Relaxed structures: In7AlP7As

One point defect at a time was put into In7AlP7As: As-on-P antisite (site 2 of 7); P vacancy (site 3 of 7); P vacancy (site 6 of 7). The perfect cell has 32 atoms. Its lattice was held, and the atoms relaxed.

A neutral As-on-P antisite (site 2 of 7) in In7AlP7As (Pm), 32-atom cell, relaxed in r2SCAN:
32
Lattice="7.1952 4.1543 -0.0006 7.1952 -4.1543 -0.0006 -4.7957 0 -13.5761" pbc="T T T"
In -1.197 -2.077 -13.571
In 5.999 -2.077 -13.56
Al 2.394 0 -13.573
Al 9.589 0 -13.574
P 3.49 -2.077 -12.84
P 0.112 -0.005 -12.8
P 7.307 0.005 -12.801
P 3.495 2.077 -12.849
In 3.585 -2.077 -10.263
In -0.002 -0.034 -10.259
In 7.193 0.034 -10.26
In 3.624 2.077 -10.276
P 1.199 -2.077 -9.368
P -2.391 0.002 -9.391
P 4.804 -0.002 -9.392
As 1.196 2.077 -9.35
In 8.35 -2.077 -6.755
In -2.352 -0.003 -6.821
In 4.843 0.003 -6.822
In 8.347 2.077 -6.833
P 5.983 -2.077 -5.885
As 2.406 -0.013 -5.899
As 9.601 0.013 -5.899
P 5.998 2.077 -5.899
In 6.013 -2.077 -3.32
In 2.375 -0.003 -3.29
In 9.571 0.003 -3.29
In 6.017 2.077 -3.327
P 3.605 -2.077 -2.517
P 3.605 2.077 -2.518
P -0.011 0 -2.381
P 7.185 0 -2.382

A neutral As-on-P antisite (site 2 of 7) in In7AlP7As (Pm), 32-atom cell, relaxed in PBEsol:
32
Lattice="7.1631 4.1387 -0.0019 7.1631 -4.1387 -0.0019 -4.7718 0 -13.5106" pbc="T T T"
In -1.189 -2.069 -13.505
In 5.975 -2.069 -13.496
Al 2.388 0 -13.505
Al 9.551 0 -13.507
P 3.481 -2.069 -12.779
P 3.486 2.069 -12.788
P 0.11 -0.005 -12.74
P 7.273 0.005 -12.742
In 3.572 -2.069 -10.214
In -0.001 -0.035 -10.211
In 7.162 0.035 -10.213
In 3.612 2.069 -10.228
P 1.196 -2.069 -9.326
P -2.379 0.003 -9.346
P 4.784 -0.003 -9.348
As 1.192 2.069 -9.306
In -2.338 -0.003 -6.79
In 4.826 0.003 -6.792
In 8.308 2.069 -6.805
In 8.312 -2.069 -6.721
P 5.955 -2.069 -5.858
As 2.397 -0.014 -5.871
As 9.56 0.014 -5.873
P 5.971 2.069 -5.872
In 5.987 -2.069 -3.307
In 2.364 -0.003 -3.272
In 9.527 0.003 -3.273
In 5.991 2.069 -3.313
P 3.589 -2.069 -2.506
P 3.589 2.069 -2.507
P -0.012 0 -2.373
P 7.151 0 -2.375

A neutral P vacancy (site 3 of 7) in In7AlP7As (Pm), 32-atom cell, spin-polarized, relaxed in r2SCAN:
31
Lattice="7.1952 4.1543 -0.0006 7.1952 -4.1543 -0.0006 -4.7957 0 -13.5761" pbc="T T T"
In -1.075 -1.911 -13.312
In -1.075 1.911 -13.312
P 3.502 -2.095 -12.802
P 7.317 0 -12.76
P 3.502 2.095 -12.802
In -0.25 0 -10.744
In 3.468 -2.043 -10.204
In 7.232 0 -10.21
In 3.468 2.043 -10.204
P 1.041 -1.944 -9.455
P 1.041 1.944 -9.455
P -2.499 0 -9.442
P 4.784 0 -9.393
In 1.111 -2.039 -6.883
In -2.376 0 -6.863
In 1.111 2.039 -6.883
In 4.819 0 -6.825
As 9.558 0 -5.957
P 5.968 -2.084 -5.893
As 2.384 0 -5.89
P 5.968 2.084 -5.893
In 6.023 -2.098 -3.314
In 2.437 0 -3.264
In 9.69 0 -3.275
In 6.023 2.098 -3.314
P 3.659 -2.043 -2.354
P 0.03 0 -2.381
P 7.241 0 -2.428
P 3.659 2.043 -2.354
Al 7.712 0 -0.152
Al 14.358 0 -0.006

A neutral P vacancy (site 3 of 7) in In7AlP7As (Pm), 32-atom cell, spin-polarized, relaxed in PBEsol:
31
Lattice="7.1631 4.1387 -0.0019 7.1631 -4.1387 -0.0019 -4.7718 0 -13.5106" pbc="T T T"
In -1.06 -1.888 -13.239
In -1.06 1.888 -13.239
P 3.502 -2.098 -12.738
P 7.278 0 -12.703
P 3.502 2.098 -12.738
In -0.251 0 -10.715
In 3.453 -2.037 -10.153
In 7.206 0 -10.164
In 3.453 2.037 -10.153
P 1.031 -1.928 -9.418
P -2.483 0 -9.399
P 4.767 0 -9.354
P 1.031 1.928 -9.418
In 1.104 -2.031 -6.856
In 1.104 2.031 -6.856
In -2.364 0 -6.832
In 4.8 0 -6.8
P 5.94 -2.076 -5.869
As 2.375 0 -5.863
As 9.514 0 -5.927
P 5.94 2.076 -5.869
In 5.995 -2.092 -3.303
In 5.995 2.092 -3.303
In 2.429 0 -3.247
In 9.647 0 -3.243
P 0.031 0 -2.375
P 7.202 0 -2.424
P 3.646 -2.033 -2.332
P 3.646 2.033 -2.332
Al 7.665 0 -0.142
Al 14.295 0 -0.004

A neutral P vacancy (site 6 of 7) in In7AlP7As (Pm), 32-atom cell, relaxed in r2SCAN:
31
Lattice="7.1952 4.1543 -0.0006 7.1952 -4.1543 -0.0006 -4.7957 0 -13.5761" pbc="T T T"
In -1.204 -2.055 -13.538
Al 2.32 0 -13.538
In -1.204 2.055 -13.538
P 3.462 -2.082 -12.847
P 7.282 0 -12.783
P 3.462 2.082 -12.847
P 0.043 0 -12.606
In 3.503 -2.055 -10.268
In 3.503 2.055 -10.268
In 7.2 0 -10.235
In -0.231 0 -9.948
P 4.777 0 -9.385
P 1.156 -2.081 -9.323
P 1.156 2.081 -9.323
In -2.105 0 -7.212
In 8.429 -1.992 -6.782
In 4.854 0 -6.796
In 8.429 1.992 -6.782
P 6.042 -2.082 -5.952
As 9.867 0 -5.977
P 6.042 2.082 -5.952
As 2.399 0 -5.922
In 6.012 -2.084 -3.366
In 6.012 2.084 -3.366
In 2.376 0 -3.31
In 9.607 0 -3.321
P 3.612 -2.067 -2.504
P 3.612 2.067 -2.504
P -0.016 0 -2.395
P 7.183 0 -2.398
Al 14.347 0 -0.008

A neutral P vacancy (site 6 of 7) in In7AlP7As (Pm), 32-atom cell, relaxed in PBEsol:
31
Lattice="7.1631 4.1387 -0.0019 7.1631 -4.1387 -0.0019 -4.7718 0 -13.5106" pbc="T T T"
In -1.194 -2.046 -13.472
Al 2.314 0 -13.47
In -1.194 2.046 -13.472
P 3.457 -2.075 -12.78
P 3.457 2.075 -12.78
P 7.248 0 -12.722
P 0.043 0 -12.539
In 3.494 -2.045 -10.21
In 7.173 0 -10.185
In 3.494 2.045 -10.21
In -0.228 0 -9.903
P 1.152 -2.072 -9.274
P 4.764 0 -9.333
P 1.152 2.072 -9.274
In -2.094 0 -7.226
In 4.829 0 -6.758
In 8.386 -1.973 -6.745
In 8.386 1.973 -6.745
P 6.003 -2.085 -5.934
As 2.378 0 -5.898
As 9.845 0 -5.95
P 6.003 2.085 -5.934
In 5.984 -2.08 -3.358
In 5.984 2.08 -3.358
In 2.364 0 -3.297
In 9.563 0 -3.302
P 3.597 -2.058 -2.493
P 3.597 2.058 -2.493
P -0.016 0 -2.386
P 7.148 0 -2.396
Al 14.286 0 -0.004
